Relaxed structures: In2Ga2AlAs5

Films of In2Ga2AlAs5 with (010) faces were cut to different thicknesses. Each has the bulk's composition, and bare surfaces. Indices refer to the conventional cell of the ordered crystal (Cm). The in-plane lattice was held at the bulk's, and all atoms relaxed.

In2Ga2AlAs5 (Cm), relaxed in LDA (GPAW):
{"group": "Cm", "cell": {"a": 13.542, "b": 4.086, "c": 10.028, "beta": 119.4}, "sites": [["Al", "2a", 0.3062, 0.5, 0.2109], ["As", "2a", 0.1119, 0.5, 0.1644], ["As", "2a", 0.1987, 0, 0.5392], ["As", "2a", 0.2992, 0.5, 0.9642], ["As", "2a", 0.4038, 0, 0.3504], ["As", "2a", 0.4863, 0.5, 0.7331], ["Ga", "2a", 0.1008, 0.5, 0.4002], ["Ga", "2a", 0.3947, 0, 0.589], ["In", "2a", 0.0022, 0, 0.0019], ["In", "2a", 0.1964, 0, 0.7967]]}

The (010) surface of In2Ga2AlAs5 (Cm), 4.1 Å film, relaxed in LDA (GPAW):
20
Lattice="12.2731 0.0026 0 -2.7642 9.6393 0 0 0 15.0442" pbc="T T F"
As 2.872 3.138 6.108
As 4.169 7.201 6.109
As 8.457 1.512 6.285
As -1.154 9.029 6.279
As 9.782 5.259 6.44
In 4.524 4.849 7.121
Al 3.209 0.986 7.16
Ga -0.884 6.857 7.313
In 5.877 8.758 7.258
Ga 10.003 3.03 7.374
Ga 6.634 2.038 7.731
Ga 2.484 7.849 7.67
In 1.122 3.937 7.786
In 12.042 0.031 7.923
Al 7.963 5.807 7.885
As 5.027 0.439 8.604
As 6.365 4.211 8.766
As 0.939 6.33 8.759
As -0.585 2.38 8.935
As 7.626 7.959 8.936

The (010) surface of In2Ga2AlAs5 (Cm), 6.1 Å film, relaxed in LDA (GPAW):
30
Lattice="12.2731 0.0026 0 -2.7642 9.6393 0 0 0 17.0884" pbc="T T F"
As 2.683 3.175 6.172
As -1.261 9.094 6.21
As 8.104 1.635 6.301
As 9.556 5.361 6.346
As 3.84 7.284 6.274
In 4.536 4.851 6.809
In 5.857 8.797 6.828
Al 3.273 0.953 6.909
Ga 9.958 3.051 6.943
Ga -0.873 6.824 6.939
As 5.018 0.44 8.544
Ga 7.059 1.9 8.544
As -0.605 2.345 8.544
In 1.619 3.718 8.544
As 6.401 4.273 8.544
Al 8.448 5.674 8.544
As 0.881 6.26 8.544
Ga 2.916 7.676 8.544
As 7.665 8.012 8.544
In -2.461 9.506 8.544
Ga 9.958 3.051 10.146
Ga -0.873 6.824 10.149
Al 3.273 0.953 10.179
In 4.536 4.851 10.279
In 5.857 8.797 10.26
As 9.556 5.361 10.743
As 8.104 1.635 10.787
As 3.84 7.284 10.814
As 2.683 3.175 10.916
As -1.261 9.094 10.878

The (010) surface of In2Ga2AlAs5 (Cm), 8.2 Å film, relaxed in LDA (GPAW):
40
Lattice="12.2731 0.0026 0 -2.7642 9.6393 0 0 0 19.1326" pbc="T T F"
As 2.704 3.181 6.145
As -1.243 9.094 6.169
As 8.096 1.627 6.29
As 9.573 5.353 6.321
As 3.818 7.282 6.272
In 4.487 4.872 6.937
Al 3.209 0.978 7.009
Ga 9.895 3.065 7.046
Ga -0.927 6.854 7.034
In 5.784 8.81 6.951
Ga 6.953 1.904 8.444
In 1.487 3.79 8.379
Al 8.376 5.695 8.425
Ga 2.785 7.719 8.448
In -2.584 9.566 8.368
As 4.934 0.469 8.631
As 11.587 2.383 8.618
As 6.372 4.281 8.589
As 0.784 6.3 8.641
As 7.616 8.014 8.567
As 8.303 1.482 10.492
As 9.689 5.29 10.502
As 4.069 7.201 10.515
As -1.147 9.1 10.543
As 2.862 3.193 10.565
Al 3.622 0.874 10.708
Ga 10.304 2.901 10.684
Ga -0.566 6.722 10.689
In 4.934 4.747 10.765
In 6.241 8.611 10.753
Ga 6.591 2.036 12.098
Al 7.963 5.799 12.124
Ga 2.377 7.883 12.086
In 12.006 0.054 12.196
In 1.03 3.989 12.182
As 4.819 0.532 12.812
As 0.578 6.446 12.843
As 11.337 2.464 12.861
As 6.275 4.276 12.964
As 7.459 8.002 12.988
